Crystal record: Cs2CuAuCl2Br4 (I4/mmm)

The starting structure is a calculated one from the Open Quantum Materials Database.

HSE06: hybrid DFT (VASP), gave the structure
r2SCAN: meta-GGA DFT (VASP), relaxed for itself
MACE-MPA-0: machine-learned potential, relaxed for itself

Computing times, on virtual CPUs of a shared Intel Xeon server
Method | k-points | One run
HSE06 (VASP) | 2×2×2 | not given
r2SCAN (VASP) | 4×4×4 | not given
r2SCAN (Quantum ESPRESSO) | 4×4×4 | 15 min on 8 CPUs
TASK (GPAW) | 4×4×4 | not given
PBE0 (VASP) | 3×3×3 | not given
MACE-MPA-0 | n/a | under 1 s on 1 CPU
One run is the wall time to compute the 10-atom cell from scratch, at fixed geometry with those k-points, plus any analysis of its bands, orbitals and charges, which differs between methods. Semilocal runs correct the energies, forces and stresses of HSE06 (VASP) for a coarse k-mesh, and a single run's time leaves them out.

The formation energy's elemental references include the Br2 molecule. The HSE06 k-mesh is coarse, which can put its gap about 0.05 eV off.

Band gap (eV): HSE06 gives 1.33, r2SCAN gives 0.56
Formation energy (eV/atom): HSE06 gives −1.126, r2SCAN gives −1.258, MACE-MPA-0 gives −1.144
Volume per atom (Å³): HSE06 gives 33.56, r2SCAN gives 31.58, MACE-MPA-0 gives 34.71
Bulk modulus (GPa): MACE-MPA-0 gives 12
Harmonic-mean electron mass (m_e): HSE06 gives 0.585, r2SCAN gives 0.304
Harmonic-mean hole mass (m_e): HSE06 gives 0.43, r2SCAN gives 0.29

In HSE06 the gap is nearly direct; the conduction edge is mainly Br p and Au d. PBE0 typically makes a semiconductor's gap 0.5 eV too wide. The hybrid PBE0 in the program VASP disagrees on the band gap, giving 1.92 eV.

At 0 K, PBEsol in the program VASP finds no imaginary vibration at the zone centre.

data_Cs2CuAuCl2Br4
_symmetry_space_group_name_H-M 'I4/mmm'
_symmetry_Int_Tables_number 139
_cell_length_a 7.732
_cell_length_b 7.732
_cell_length_c 11.224
_cell_angle_alpha 90
_cell_angle_beta 90
_cell_angle_gamma 90
loop_
_atom_site_label
_atom_site_fract_x
_atom_site_fract_y
_atom_site_fract_z
Cl1 0 0 0.1908
Cu1 0 0 0
Br1 0.2751 0.2751 0
Cs1 0 0.5 0.25
Au1 0 0 0.5